Y3Ni13B2 (P6/mmm)

The starting structure is Materials Project mp-567863.

Method
VASP relaxed the atoms and the lattice in PBE, with PBE PAW potentials (B, Ni_pv, Y_sv), a 520 eV cutoff, Gaussian smearing of 0.1 eV and 6×6×3 k-points along the computed cell's own vectors. The spins are collinear and spin–orbit coupling is left out, so no moment has an orbital part. An atom's moment is the part within a sphere round it, so the atoms' moments needn't add up to the cell's.

Computing times, on virtual CPUs of a shared server
Method | k-points | Work | Runs | Total CPU time
PBE (VASP) | 6×6×3 | 1 cell of 18 atoms, relaxed | 4 | 3.8 h
A total includes any relaxation, mostly from another method's geometry, and further runs for band edges, spin states, other properties or references, whose cells and meshes can differ.

The PBE formation energy is against the pure elements, each relaxed by the same method, and has no fitted corrections. In a test on known compounds, such values lay typically 0.05 eV per atom from measured enthalpies, and over 0.18 in one case of ten. It doesn't show whether the crystal is stable against other compounds.

Structure
The crystal is hexagonal (P6/mmm). Its 18-atom cell in POSCAR format:
Y3Ni13B2
1.0
4.9387 0 0
-2.4693 4.277 0
0 0 10.8812
B Ni Y
2 13 3
Direct
0.3333 0.6667 0
0.6667 0.3333 0
0.5 0 0.8667
0 0.5 0.8667
0.5 0.5 0.8667
0.5 0 0.1333
0 0.5 0.1333
0.5 0.5 0.1333
0.3333 0.6667 0.6809
0.6667 0.3333 0.6809
0.6667 0.3333 0.3191
0.3333 0.6667 0.3191
0.5 0 0.5
0 0.5 0.5
0.5 0.5 0.5
0 0 0.6724
0 0 0.3276
0 0 0

Spin moments in μB, in the same order of atoms:
PBE: 0.00 0.00 0.01 0.01 0.01 0.01 0.01 0.01 0.16 0.16 0.16 0.16 0.33 0.33 0.33 −0.03 −0.03 −0.01

Results
Net spin moment of the 18-atom cell: PBE gives 1.49 μB
Formation energy: PBE gives −0.432 eV/atom
Volume: PBE gives 12.77 Å³ per atom

In PBE the state given has parallel spins, and no gap or one of under 0.1 eV. Its spins started with sizes of 1.5 μB on Ni. The crystal was first relaxed from a start with parallel spins, and two other patterns of signs were then tried at that geometry. Both ended with much the same moments as the first. An order that wasn't tried may lie lower. The relaxation kept the symmetry of the atoms and their starting spins. Any distortions of under 0.02 Å were then averaged out.

Experiment
The measured lattice constant a is 4.9524 Å at 2 K (Plugaru et al., 2014), while PBE gives 4.939 Å. The measured lattice constant c is 10.9061 Å at 2 K (Plugaru et al., 2014), while PBE gives 10.881 Å.